Relaxed structures: SnGe2O6

Biaxial strain was applied to SnGe2O6 in the (010) plane. Positive strain is tensile. Indices refer to the conventional cell of the ordered crystal (C2). On the hexagonal axes of the simpler crystal in which Ge and Sn aren't told apart, (010) is of the type {11-20}. The atoms and the rest of the lattice relaxed, so that the only stress is the imposed one.

SnGe2O6 (C2), relaxed in TPSS (VASP):
{"group": "C2", "cell": {"a": 9.381, "b": 5.052, "c": 5.973, "beta": 90.04}, "sites": [["Ge", "4c", 0.2279, 0.2248, 0.3396], ["O", "4c", 0.0559, 0.3322, 0.2543], ["O", "4c", 0.1508, 0.7876, 0.885], ["O", "4c", 0.2157, 0.8779, 0.4031], ["Sn", "2a", 0, 0.5551, 0]]}

SnGe2O6 (C2), relaxed in LDA (SIESTA) (doubtful: it relaxed to a cell whose proportions differ from the given one's by over 8%):
{"group": "C2", "cell": {"a": 8.263, "b": 4.909, "c": 5.845, "beta": 92.64}, "sites": [["Ge", "4c", 0.2167, 0.2118, 0.3479], ["O", "4c", 0.0232, 0.3387, 0.2737], ["O", "4c", 0.1747, 0.8046, 0.8945], ["O", "4c", 0.1919, 0.8595, 0.3999], ["Sn", "2a", 0, 0.571, 0]]}

SnGe2O6 (C2), -2% biaxial strain in the (010) plane, relaxed in PBEsol (GPAW) (doubtful):
{"group": "C2", "cell": {"a": 8.914, "b": 4.996, "c": 5.762, "beta": 90.13}, "sites": [["Ge", "4c", 0.2202, 0.7803, 0.6569], ["O", "4c", 0.0402, 0.6679, 0.7343], ["O", "4c", 0.1608, 0.2035, 0.1056], ["O", "4c", 0.208, 0.1295, 0.6005], ["Sn", "2a", 0, 0.4374, 0]]}

SnGe2O6 (C2), -2% biaxial strain in the (010) plane, relaxed in PBE (VASP):
{"group": "C2", "cell": {"a": 9.161, "b": 5.113, "c": 5.836, "beta": 90.24}, "sites": [["Ge", "4c", 0.2239, 0.7771, 0.657], ["O", "4c", 0.0495, 0.6704, 0.7383], ["O", "4c", 0.1564, 0.2139, 0.1109], ["O", "4c", 0.2123, 0.1161, 0.5939], ["Sn", "2a", 0, 0.445, 0]]}

SnGe2O6 (C2), -2% biaxial strain in the (010) plane, relaxed in TPSS (VASP):
{"group": "C2", "cell": {"a": 9.169, "b": 5.115, "c": 5.861, "beta": 90.18}, "sites": [["Ge", "4c", 0.2236, 0.7776, 0.6578], ["O", "4c", 0.0477, 0.6669, 0.7387], ["O", "4c", 0.1565, 0.2132, 0.108], ["O", "4c", 0.2105, 0.1206, 0.5965], ["Sn", "2a", 0, 0.4434, 0]]}

SnGe2O6 (C2), -2% biaxial strain in the (010) plane, relaxed in LDA (SIESTA) (doubtful: it relaxed to a cell whose proportions differ from the given one's by over 8%):
{"group": "C2", "cell": {"a": 8.066, "b": 4.96, "c": 5.736, "beta": 92.62}, "sites": [["Ge", "4c", 0.2121, 0.209, 0.3516], ["O", "4c", 0.015, 0.3391, 0.2768], ["O", "4c", 0.1803, 0.805, 0.8978], ["O", "4c", 0.1841, 0.8601, 0.4009], ["Sn", "2a", 0, 0.5736, 0]]}

SnGe2O6 (C2), -1% biaxial strain in the (010) plane, relaxed in PBEsol (GPAW) (doubtful):
{"group": "C2", "cell": {"a": 9.005, "b": 4.966, "c": 5.821, "beta": 90.13}, "sites": [["Ge", "4c", 0.2222, 0.7789, 0.6582], ["O", "4c", 0.0437, 0.6681, 0.7366], ["O", "4c", 0.1586, 0.2037, 0.1078], ["O", "4c", 0.2105, 0.1298, 0.6001], ["Sn", "2a", 0, 0.439, 0]]}

SnGe2O6 (C2), -1% biaxial strain in the (010) plane, relaxed in PBE (VASP):
{"group": "C2", "cell": {"a": 9.254, "b": 5.082, "c": 5.896, "beta": 90.24}, "sites": [["Ge", "4c", 0.2258, 0.7758, 0.6582], ["O", "4c", 0.053, 0.6706, 0.7412], ["O", "4c", 0.1541, 0.2139, 0.1137], ["O", "4c", 0.2145, 0.1164, 0.5935], ["Sn", "2a", 0, 0.4463, 0]]}

SnGe2O6 (C2), -1% biaxial strain in the (010) plane, relaxed in TPSS (VASP):
{"group": "C2", "cell": {"a": 9.262, "b": 5.087, "c": 5.921, "beta": 90.18}, "sites": [["Ge", "4c", 0.2255, 0.7761, 0.659], ["O", "4c", 0.0513, 0.6674, 0.7417], ["O", "4c", 0.1541, 0.2133, 0.1108], ["O", "4c", 0.2129, 0.1207, 0.596], ["Sn", "2a", 0, 0.4448, 0]]}

SnGe2O6 (C2), -1% biaxial strain in the (010) plane, relaxed in LDA (SIESTA) (doubtful: it relaxed to a cell whose proportions differ from the given one's by over 8%):
{"group": "C2", "cell": {"a": 8.149, "b": 4.939, "c": 5.794, "beta": 92.62}, "sites": [["Ge", "4c", 0.2144, 0.2104, 0.3499], ["O", "4c", 0.0187, 0.3393, 0.2756], ["O", "4c", 0.1779, 0.8042, 0.8965], ["O", "4c", 0.1875, 0.8604, 0.4009], ["Sn", "2a", 0, 0.5716, 0]]}

SnGe2O6 (C2), +1% biaxial strain in the (010) plane, relaxed in PBEsol (GPAW) (doubtful):
{"group": "C2", "cell": {"a": 9.187, "b": 4.904, "c": 5.938, "beta": 90.13}, "sites": [["Ge", "4c", 0.2258, 0.7758, 0.6607], ["O", "4c", 0.0507, 0.669, 0.7423], ["O", "4c", 0.1542, 0.2039, 0.1127], ["O", "4c", 0.2153, 0.1304, 0.599], ["Sn", "2a", 0, 0.4417, 0]]}

SnGe2O6 (C2), +1% biaxial strain in the (010) plane, relaxed in PBE (VASP):
{"group": "C2", "cell": {"a": 9.441, "b": 5.023, "c": 6.015, "beta": 90.24}, "sites": [["Ge", "4c", 0.2292, 0.7731, 0.6605], ["O", "4c", 0.0599, 0.6715, 0.7478], ["O", "4c", 0.1496, 0.2145, 0.1193], ["O", "4c", 0.2183, 0.1166, 0.5919], ["Sn", "2a", 0, 0.4487, 0]]}

SnGe2O6 (C2), +1% biaxial strain in the (010) plane, relaxed in TPSS (VASP):
{"group": "C2", "cell": {"a": 9.449, "b": 5.03, "c": 6.041, "beta": 90.18}, "sites": [["Ge", "4c", 0.2291, 0.7732, 0.6613], ["O", "4c", 0.0584, 0.6686, 0.7486], ["O", "4c", 0.1494, 0.2139, 0.1165], ["O", "4c", 0.217, 0.1206, 0.5944], ["Sn", "2a", 0, 0.4474, 0]]}

SnGe2O6 (C2), +1% biaxial strain in the (010) plane, relaxed in LDA (SIESTA) (doubtful: it relaxed to a cell whose proportions differ from the given one's by over 8%):
{"group": "C2", "cell": {"a": 8.313, "b": 4.888, "c": 5.911, "beta": 92.62}, "sites": [["Ge", "4c", 0.2185, 0.2133, 0.3469], ["O", "4c", 0.0257, 0.3388, 0.2723], ["O", "4c", 0.1731, 0.8035, 0.8932], ["O", "4c", 0.194, 0.8601, 0.4011], ["Sn", "2a", 0, 0.5685, 0]]}

SnGe2O6 (C2), +2% biaxial strain in the (010) plane, relaxed in PBEsol (GPAW) (doubtful):
{"group": "C2", "cell": {"a": 9.278, "b": 4.87, "c": 5.997, "beta": 90.13}, "sites": [["Ge", "4c", 0.2276, 0.7742, 0.6618], ["O", "4c", 0.0541, 0.6699, 0.7457], ["O", "4c", 0.152, 0.2038, 0.1153], ["O", "4c", 0.2175, 0.1308, 0.5983], ["Sn", "2a", 0, 0.4427, 0]]}

SnGe2O6 (C2), +2% biaxial strain in the (010) plane, relaxed in PBE (VASP):
{"group": "C2", "cell": {"a": 9.535, "b": 4.993, "c": 6.075, "beta": 90.24}, "sites": [["Ge", "4c", 0.2309, 0.7716, 0.6615], ["O", "4c", 0.0634, 0.6723, 0.7515], ["O", "4c", 0.1474, 0.2147, 0.1222], ["O", "4c", 0.2201, 0.1164, 0.5909], ["Sn", "2a", 0, 0.4499, 0]]}

SnGe2O6 (C2), +2% biaxial strain in the (010) plane, relaxed in TPSS (VASP):
{"group": "C2", "cell": {"a": 9.543, "b": 5.0, "c": 6.101, "beta": 90.18}, "sites": [["Ge", "4c", 0.2308, 0.7716, 0.6624], ["O", "4c", 0.0619, 0.6694, 0.7524], ["O", "4c", 0.1471, 0.2142, 0.1195], ["O", "4c", 0.219, 0.1204, 0.5934], ["Sn", "2a", 0, 0.4486, 0]]}

SnGe2O6 (C2), +2% biaxial strain in the (010) plane, relaxed in LDA (SIESTA) (doubtful: it relaxed to a cell whose proportions differ from the given one's by over 8%):
{"group": "C2", "cell": {"a": 8.396, "b": 4.856, "c": 5.97, "beta": 92.62}, "sites": [["Ge", "4c", 0.2203, 0.2148, 0.3455], ["O", "4c", 0.0289, 0.338, 0.27], ["O", "4c", 0.1708, 0.8039, 0.8914], ["O", "4c", 0.1971, 0.8595, 0.4013], ["Sn", "2a", 0, 0.5677, 0]]}

SnGe2O6 (C2), +2% biaxial strain in the (010) plane, other dimensions held, relaxed in PBEsol (GPAW) (doubtful):
{"group": "C2", "cell": {"a": 9.278, "b": 4.936, "c": 5.997, "beta": 90.13}, "sites": [["Ge", "4c", 0.2278, 0.7741, 0.661], ["O", "4c", 0.0548, 0.6688, 0.7456], ["O", "4c", 0.1517, 0.209, 0.1152], ["O", "4c", 0.2166, 0.1255, 0.5961], ["Sn", "2a", 0, 0.4453, 0]]}

SnGe2O6 (C2), +2% biaxial strain in the (010) plane, other dimensions held, relaxed in PBE (VASP):
{"group": "C2", "cell": {"a": 9.535, "b": 5.057, "c": 6.075, "beta": 90.24}, "sites": [["Ge", "4c", 0.2311, 0.7713, 0.6608], ["O", "4c", 0.064, 0.6718, 0.7518], ["O", "4c", 0.1472, 0.2196, 0.1221], ["O", "4c", 0.2193, 0.1112, 0.5883], ["Sn", "2a", 0, 0.4523, 0]]}

SnGe2O6 (C2), +2% biaxial strain in the (010) plane, other dimensions held, relaxed in TPSS (VASP):
{"group": "C2", "cell": {"a": 9.543, "b": 5.062, "c": 6.101, "beta": 90.18}, "sites": [["Ge", "4c", 0.231, 0.7714, 0.6616], ["O", "4c", 0.0625, 0.669, 0.7527], ["O", "4c", 0.1469, 0.2189, 0.1196], ["O", "4c", 0.2183, 0.1153, 0.591], ["Sn", "2a", 0, 0.4509, 0]]}

SnGe2O6 (C2), +2% biaxial strain in the (010) plane, other dimensions held, relaxed in LDA (SIESTA) (doubtful: it relaxed to a cell whose proportions differ from the given one's by over 8%):
{"group": "C2", "cell": {"a": 8.396, "b": 4.913, "c": 5.97, "beta": 92.62}, "sites": [["Ge", "4c", 0.2205, 0.2149, 0.3465], ["O", "4c", 0.0297, 0.3398, 0.2709], ["O", "4c", 0.1709, 0.7988, 0.8918], ["O", "4c", 0.1963, 0.8639, 0.403], ["Sn", "2a", 0, 0.5652, 0]]}
